Relaxed structures: Pt3IrAl4

A uniaxial stress strained Pt3IrAl4 along [0001]. Positive strain is tensile. Indices refer to the conventional cell of the ordered crystal (R3). On the cubic axes of the simpler crystal in which Ir and Pt aren't told apart, [0001] is of the type <111>. The atoms and the rest of the lattice relaxed, so that the only stress is the imposed one.

Pt3IrAl4 (R3), -2% uniaxial strain along [0001], relaxed in PBEsol (VASP):
{"group": "R3", "cell": {"a": 6.933, "c": 8.209}, "sites": [["Al", "3a", 0, 0, 0.3464], ["Al", "9b", 0.1054, 0.3949, 0.5494], ["Ir", "3a", 0, 0, 0.6507], ["Pt", "9b", 0.0365, 0.7697, 0.1183]]}

Pt3IrAl4 (R3), -1% uniaxial strain along [0001], relaxed in PBEsol (VASP):
{"group": "R3", "cell": {"a": 6.907, "c": 8.293}, "sites": [["Al", "3a", 0, 0, 0.347], ["Al", "9b", 0.1062, 0.3955, 0.5494], ["Ir", "3a", 0, 0, 0.6503], ["Pt", "9b", 0.0363, 0.7705, 0.1181]]}

Pt3IrAl4 (R3), +1% uniaxial strain along [0001], relaxed in PBEsol (VASP):
{"group": "R3", "cell": {"a": 6.86, "c": 8.46}, "sites": [["Al", "3a", 0, 0, 0.6521], ["Al", "9b", 0.0444, 0.2701, 0.1169], ["Ir", "3a", 0, 0, 0.3502], ["Pt", "9b", 0.1052, 0.7027, 0.549]]}

Pt3IrAl4 (R3), +2% uniaxial strain along [0001], relaxed in PBEsol (VASP):
{"group": "R3", "cell": {"a": 6.837, "c": 8.544}, "sites": [["Al", "3a", 0, 0, 0.6518], ["Al", "9b", 0.0446, 0.2697, 0.1168], ["Ir", "3a", 0, 0, 0.3503], ["Pt", "9b", 0.1057, 0.7026, 0.5492]]}

Pt3IrAl4 (R3), +2% uniaxial strain along [0001], other dimensions held, relaxed in PBEsol (VASP):
{"group": "R3", "cell": {"a": 6.883, "c": 8.544}, "sites": [["Al", "3a", 0, 0, 0.652], ["Al", "9b", 0.045, 0.2702, 0.1169], ["Ir", "3a", 0, 0, 0.3505], ["Pt", "9b", 0.1054, 0.7024, 0.5489]]}
